Relaxed structures: CoNiW2P4

In CoNiW2P4, every P atom was replaced by As or Sb. Each began in the structure of CoNiW2P4, and the atoms and the lattice relaxed within its symmetry.

CoNiW2P4 (P-3m1), relaxed in rMS-RPBEl (VASP):
{"group": "P-3m1", "cell": {"a": 3.307, "c": 11.133}, "sites": [["Co", "1a", 0, 0, 0], ["Ni", "1b", 0, 0, 0.5], ["P", "2d", "1/3", "2/3", 0.1051], ["P", "2d", "1/3", "2/3", 0.3865], ["W", "2c", 0, 0, 0.2476]]}

CoNiW2As4 (P-3m1), relaxed in PBEsol (our DFT code):
{"group": "P-3m1", "cell": {"a": 3.438, "c": 11.523}, "sites": [["As", "2d", "1/3", "2/3", 0.1068], ["As", "2d", "1/3", "2/3", 0.3866], ["Co", "1a", 0, 0, 0], ["Ni", "1b", 0, 0, 0.5], ["W", "2c", 0, 0, 0.2476]]}

CoNiW2As4 (P-3m1), relaxed in LDA (VASP):
{"group": "P-3m1", "cell": {"a": 3.42, "c": 11.458}, "sites": [["As", "2d", "1/3", "2/3", 0.1065], ["As", "2d", "1/3", "2/3", 0.3871], ["Co", "1a", 0, 0, 0], ["Ni", "1b", 0, 0, 0.5], ["W", "2c", 0, 0, 0.2477]]}

CoNiW2As4 (P-3m1), relaxed in rMS-RPBEl (VASP):
{"group": "P-3m1", "cell": {"a": 3.448, "c": 11.564}, "sites": [["As", "2d", "1/3", "2/3", 0.1065], ["As", "2d", "1/3", "2/3", 0.3863], ["Co", "1a", 0, 0, 0], ["Ni", "1b", 0, 0, 0.5], ["W", "2c", 0, 0, 0.2476]]}

CoNiW2As4 (P-3m1), relaxed in r2SCAN+rVV10 (our DFT code):
{"group": "P-3m1", "cell": {"a": 3.444, "c": 11.578}, "sites": [["As", "2d", "1/3", "2/3", 0.1075], ["As", "2d", "1/3", "2/3", 0.3856], ["Co", "1a", 0, 0, 0], ["Ni", "1b", 0, 0, 0.5], ["W", "2c", 0, 0, 0.2477]]}

CoNiW2As4 (P-3m1), relaxed in HSE06 (our DFT code):
{"group": "P-3m1", "cell": {"a": 3.424, "c": 11.639}, "sites": [["As", "2d", "1/3", "2/3", 0.1067], ["As", "2d", "1/3", "2/3", 0.3847], ["Co", "1a", 0, 0, 0], ["Ni", "1b", 0, 0, 0.5], ["W", "2c", 0, 0, 0.2477]]}

CoNiW2Sb4 (P-3m1), relaxed in PBEsol (our DFT code):
{"group": "P-3m1", "cell": {"a": 3.727, "c": 12.07}, "sites": [["Co", "1a", 0, 0, 0], ["Ni", "1b", 0, 0, 0.5], ["Sb", "2d", "1/3", "2/3", 0.1065], ["Sb", "2d", "1/3", "2/3", 0.3883], ["W", "2c", 0, 0, 0.2478]]}

CoNiW2Sb4 (P-3m1), relaxed in LDA (VASP):
{"group": "P-3m1", "cell": {"a": 3.701, "c": 12.02}, "sites": [["Co", "1a", 0, 0, 0], ["Ni", "1b", 0, 0, 0.5], ["Sb", "2d", "1/3", "2/3", 0.1063], ["Sb", "2d", "1/3", "2/3", 0.3886], ["W", "2c", 0, 0, 0.2478]]}

CoNiW2Sb4 (P-3m1), relaxed in rMS-RPBEl (VASP):
{"group": "P-3m1", "cell": {"a": 3.739, "c": 12.109}, "sites": [["Co", "1a", 0, 0, 0], ["Ni", "1b", 0, 0, 0.5], ["Sb", "2d", "1/3", "2/3", 0.1064], ["Sb", "2d", "1/3", "2/3", 0.3881], ["W", "2c", 0, 0, 0.2477]]}

CoNiW2Sb4 (P-3m1), relaxed in r2SCAN+rVV10 (our DFT code):
{"group": "P-3m1", "cell": {"a": 3.737, "c": 12.105}, "sites": [["Co", "1a", 0, 0, 0], ["Ni", "1b", 0, 0, 0.5], ["Sb", "2d", "1/3", "2/3", 0.1068], ["Sb", "2d", "1/3", "2/3", 0.3879], ["W", "2c", 0, 0, 0.2479]]}

CoNiW2Sb4 (P-3m1), relaxed in HSE06 (our DFT code):
{"group": "P-3m1", "cell": {"a": 3.704, "c": 12.218}, "sites": [["Co", "1a", 0, 0, 0], ["Ni", "1b", 0, 0, 0.5], ["Sb", "2d", "1/3", "2/3", 0.1061], ["Sb", "2d", "1/3", "2/3", 0.3868], ["W", "2c", 0, 0, 0.2474]]}

CoNiW2As4 (P-3m1), held on the lattice of CoNiW2P4, relaxed in r2SCAN (our DFT code):
{"group": "P-3m1", "cell": {"a": 3.31, "c": 11.153}, "sites": [["As", "2d", "1/3", "2/3", 0.106], ["As", "2d", "1/3", "2/3", 0.389], ["Co", "1a", 0, 0, 0], ["Ni", "1b", 0, 0, 0.5], ["W", "2c", 0, 0, 0.2484]]}

CoNiW2As4 (P-3m1), held on the lattice of CoNiW2P4, relaxed in PBEsol (our DFT code):
{"group": "P-3m1", "cell": {"a": 3.292, "c": 11.087}, "sites": [["As", "2d", "1/3", "2/3", 0.1056], ["As", "2d", "1/3", "2/3", 0.3897], ["Co", "1a", 0, 0, 0], ["Ni", "1b", 0, 0, 0.5], ["W", "2c", 0, 0, 0.2484]]}

CoNiW2As4 (P-3m1), held on the lattice of CoNiW2P4, relaxed in LDA (VASP):
{"group": "P-3m1", "cell": {"a": 3.279, "c": 11.033}, "sites": [["As", "2d", "1/3", "2/3", 0.1053], ["As", "2d", "1/3", "2/3", 0.3902], ["Co", "1a", 0, 0, 0], ["Ni", "1b", 0, 0, 0.5], ["W", "2c", 0, 0, 0.2485]]}

CoNiW2As4 (P-3m1), held on the lattice of CoNiW2P4, relaxed in rMS-RPBEl (VASP):
{"group": "P-3m1", "cell": {"a": 3.307, "c": 11.135}, "sites": [["As", "2d", "1/3", "2/3", 0.1052], ["As", "2d", "1/3", "2/3", 0.3897], ["Co", "1a", 0, 0, 0], ["Ni", "1b", 0, 0, 0.5], ["W", "2c", 0, 0, 0.2484]]}

CoNiW2As4 (P-3m1), held on the lattice of CoNiW2P4, relaxed in r2SCAN+rVV10 (our DFT code):
{"group": "P-3m1", "cell": {"a": 3.302, "c": 11.133}, "sites": [["As", "2d", "1/3", "2/3", 0.1059], ["As", "2d", "1/3", "2/3", 0.3892], ["Co", "1a", 0, 0, 0], ["Ni", "1b", 0, 0, 0.5], ["W", "2c", 0, 0, 0.2485]]}

CoNiW2As4 (P-3m1), held on the lattice of CoNiW2P4, relaxed in HSE06 (our DFT code):
{"group": "P-3m1", "cell": {"a": 3.285, "c": 11.171}, "sites": [["As", "2d", "1/3", "2/3", 0.1052], ["As", "2d", "1/3", "2/3", 0.3885], ["Co", "1a", 0, 0, 0], ["Ni", "1b", 0, 0, 0.5], ["W", "2c", 0, 0, 0.2483]]}
